Crystal record: K2CdHgSb2 (P-6m2)

This crystal was built from Rb2CdHgSb2 (P-6m2) by replacing Rb by K.

We optimised the atoms and lattice with plane-wave r2SCAN in VASP, keeping the symmetry. For comparison we relaxed it with PBEsol (VASP) and the machine-learned potential PET-MAD-S 1.6.

Computing times, on virtual CPUs of a shared Intel Xeon server
Method | k-points | One run
r2SCAN (VASP) | 8×8×3 | not given
r2SCAN (GPAW) | 8×8×3 | 7.1 min on 8 CPUs
PBEsol (VASP) | 8×8×3 | not given
mBEEF (VASP) | 8×8×3 | not given
SCAN (VASP) | 8×8×3 | not given
HSE06 (VASP) | 5×5×2 | not given
HSE03 (VASP) | 5×5×2 | not given
PET-MAD-S 1.6 | n/a | under 1 s on 1 CPU
One run is the wall time to compute the 6-atom cell from scratch, at fixed geometry with those k-points, plus any analysis of its bands, orbitals and charges, which differs between methods.

Hexagonal, P-6m2 (No. 187), with a = 4.835 Å, c = 10.264 Å
K 2g (0, 0, 0.2488)
Cd 1f (2/3, 1/3, 1/2)
Sb 1d (1/3, 2/3, 1/2), 1e (2/3, 1/3, 0)
Hg 1c (1/3, 2/3, 0)

At 0 K, r2SCAN finds no imaginary vibration at the zone centre.

Property | r2SCAN | PBEsol | PET-MAD-S 1.6
Formation energy (eV/atom) | −0.490 | −0.367 | −0.499
Volume per atom (Å³) | 34.64 | 33.82 | 34.29
Bulk modulus (GPa) | n/a | 24 | 25
Shear modulus (GPa) | n/a | 15 | 17
Debye temperature from elasticity (K) | n/a | 173 | 186
Highest TO phonon at Γ (cm⁻¹) | 165 | 166 | 164

It has no band gap in r2SCAN.